Tetragonal Pb2RuNbO6 from first principles

Pb2RuNbO6 was modelled from Sr2RuNbO6 (I4/m; itself made from SrRuO3 by substitution) by replacing Sr by Pb.

PBE: plane-wave DFT (Quantum ESPRESSO), gave the structure
MACE-MPA-0: machine-learned potential, relaxed for itself
LDA: all-electron DFT (FLEUR), at the PBE geometry

Computing times, on virtual CPUs of a shared server
Method | k-points | One run
PBE (Quantum ESPRESSO) | 8×8×8 | 3 min on 8 CPUs
LDA (FLEUR) | 8×8×8 | not given
r2SCAN (VASP) | 8×8×8 | not given
MACE-MPA-0 | n/a | under 1 s on 1 CPU
One run is the wall time to compute the 10-atom cell from scratch, at fixed geometry with those k-points, plus any analysis of its bands, orbitals and charges, which differs between methods.

The density of states is a broadened average over interpolated bands, and can be 20% or more from the value at the Fermi level itself. PBE often misses the gap of magnetic compounds like this one. The spins were started parallel, and another order may lie lower.

data_Pb2RuNbO6
_symmetry_space_group_name_H-M 'I4/m'
_symmetry_Int_Tables_number 87
_cell_length_a 5.68
_cell_length_b 5.68
_cell_length_c 8.086
_cell_angle_alpha 90
_cell_angle_beta 90
_cell_angle_gamma 90
loop_
_atom_site_label
_atom_site_fract_x
_atom_site_fract_y
_atom_site_fract_z
O1 0.2781 0.2183 0
O2 0 0 0.2482
Pb1 0 0.5 0.25
Nb1 0 0 0
Ru1 0 0 0.5

Formation energy (eV/atom): PBE gives −1.570, MACE-MPA-0 gives −1.689
Spin moment per atom (μB): PBE gives 0.10, LDA gives 0.05
Volume per atom (Å³): PBE gives 13.04, MACE-MPA-0 gives 13.34
Density of states at E_F (states/eV per atom): PBE gives 0.34, LDA gives 0.47

It has no band gap in PBE, and the states at the Fermi level are mainly Ru d and O p.

At 0 K, MACE-MPA-0 finds it unstable, with imaginary vibration at the zone centre (down to 51i cm⁻¹).